Computed properties of CoPdCu (P3m1)

CoPdCu was modelled from CoPdNi (P3m1; itself made from Ni by substitution) by replacing Ni by Cu.

How was it computed?
We optimised the atoms and lattice with plane-wave PBE in VASP, keeping the symmetry. We then ran r2SCAN (VASP) on the result. For comparison we relaxed it with the machine-learned potential MACE-MPA-0.

Computing times, on virtual CPUs of a shared server
Method | k-points | One run
PBE (VASP) | 15×15×6 | 1.7 min on 1 CPU
r2SCAN (VASP) | 15×15×6 | 14 min on 1 CPU
MACE-MPA-0 | n/a | under 1 s on 1 CPU
One run is the wall time to compute the 3-atom cell from scratch, at fixed geometry with those k-points, plus any analysis of its bands, orbitals and charges, which differs between methods.

The plasma energy is the unscreened one, from the bands' slopes on the Fermi surface, which was sampled on a fine grid of its own, and not on the k-mesh. It is not the plasmon's energy, which is shifted by transitions between bands. Among metals that have been measured, Drude fits to optical data mostly come within 10% of such values for simple and noble metals. They are up to about 40% lower for transition metals and their compounds, and lower still for strongly correlated ones. The mean over directions is a root mean square. Bulk CoPdCu was computed with parallel spins. At its relaxed geometry under PBE, the lower of two antiparallel starts ends within 15 meV per magnetic atom, so the true order is left open.

Where are the atoms?
The crystal is trigonal (P3m1). Its primitive cell in POSCAR format:
CoPdCu
1.0
2.6563 0 0
-1.3281 2.3004 0
0 0 6.3643
Co Cu Pd
1 1 1
Direct
0 0 0.9934
0.6667 0.3333 0.6772
0.3333 0.6667 0.3294

What is known of its stability?
At 0 K, MACE-MPA-0 finds no imaginary vibration in a supercell of 48 atoms. In PBE it is unstable against its elements.

What does the calculation predict?
Property | PBE | MACE-MPA-0 | r2SCAN
Formation energy (eV/atom) | 0.092 | 0.105 | n/a
Spin moment per atom (μB) | 0.66 | n/a | 0.74
Volume per atom (Å³) | 12.96 | 13.09 | n/a
Drude plasma energy (mean over directions), in eV | 5.96 | n/a | n/a

It has no band gap in PBE, and the states at the Fermi level are mainly Co d and Pd d.